Relaxed structures: Zn3InAlO6

Biaxial strain was applied to Zn3InAlO6 in the (0001) plane. Positive strain is tensile. Indices refer to the conventional cell of the ordered crystal (R3m). The atoms and the rest of the lattice relaxed, so that the only stress is the imposed one.

Zn3InAlO6 (R3m), -2% biaxial strain in the (0001) plane, relaxed in PBE (VASP):
{"group": "R3m", "cell": {"a": 3.229, "c": 42.593}, "sites": [["Al", "3a", 0, 0, 0.8632], ["In", "3a", 0, 0, 0.9982], ["O", "3a", 0, 0, 0.0881], ["O", "3a", 0, 0, 0.1965], ["O", "3a", 0, 0, 0.3046], ["O", "3a", 0, 0, 0.6918], ["O", "3a", 0, 0, 0.8182], ["O", "3a", 0, 0, 0.9081], ["Zn", "3a", 0, 0, 0.135], ["Zn", "3a", 0, 0, 0.2579], ["Zn", "3a", 0, 0, 0.7385]]}

Zn3InAlO6 (R3m), -1% biaxial strain in the (0001) plane, relaxed in PBE (VASP):
{"group": "R3m", "cell": {"a": 3.262, "c": 42.239}, "sites": [["Al", "3a", 0, 0, 0.1368], ["In", "3a", 0, 0, 0.0018], ["O", "3a", 0, 0, 0.0917], ["O", "3a", 0, 0, 0.182], ["O", "3a", 0, 0, 0.3084], ["O", "3a", 0, 0, 0.6953], ["O", "3a", 0, 0, 0.8035], ["O", "3a", 0, 0, 0.9121], ["Zn", "3a", 0, 0, 0.2613], ["Zn", "3a", 0, 0, 0.7423], ["Zn", "3a", 0, 0, 0.8647]]}

Zn3InAlO6 (R3m), +1% biaxial strain in the (0001) plane, relaxed in PBE (VASP):
{"group": "R3m", "cell": {"a": 3.328, "c": 41.549}, "sites": [["Al", "3a", 0, 0, 0.8631], ["In", "3a", 0, 0, 0.9982], ["O", "3a", 0, 0, 0.0876], ["O", "3a", 0, 0, 0.1964], ["O", "3a", 0, 0, 0.305], ["O", "3a", 0, 0, 0.6913], ["O", "3a", 0, 0, 0.8176], ["O", "3a", 0, 0, 0.9085], ["Zn", "3a", 0, 0, 0.1358], ["Zn", "3a", 0, 0, 0.2572], ["Zn", "3a", 0, 0, 0.7392]]}

Zn3InAlO6 (R3m), +2% biaxial strain in the (0001) plane, relaxed in PBE (VASP):
{"group": "R3m", "cell": {"a": 3.361, "c": 41.204}, "sites": [["Al", "3a", 0, 0, 0.8631], ["In", "3a", 0, 0, 0.9982], ["O", "3a", 0, 0, 0.0875], ["O", "3a", 0, 0, 0.1963], ["O", "3a", 0, 0, 0.3051], ["O", "3a", 0, 0, 0.6911], ["O", "3a", 0, 0, 0.8175], ["O", "3a", 0, 0, 0.9086], ["Zn", "3a", 0, 0, 0.136], ["Zn", "3a", 0, 0, 0.257], ["Zn", "3a", 0, 0, 0.7395]]}

Zn3InAlO6 (R3m), +2% biaxial strain in the (0001) plane, other dimensions held, relaxed in PBE (VASP):
{"group": "R3m", "cell": {"a": 3.361, "c": 41.894}, "sites": [["Al", "3a", 0, 0, 0.8632], ["In", "3a", 0, 0, 0.9981], ["O", "3a", 0, 0, 0.0877], ["O", "3a", 0, 0, 0.1964], ["O", "3a", 0, 0, 0.305], ["O", "3a", 0, 0, 0.6911], ["O", "3a", 0, 0, 0.8178], ["O", "3a", 0, 0, 0.9084], ["Zn", "3a", 0, 0, 0.136], ["Zn", "3a", 0, 0, 0.2571], ["Zn", "3a", 0, 0, 0.7392]]}
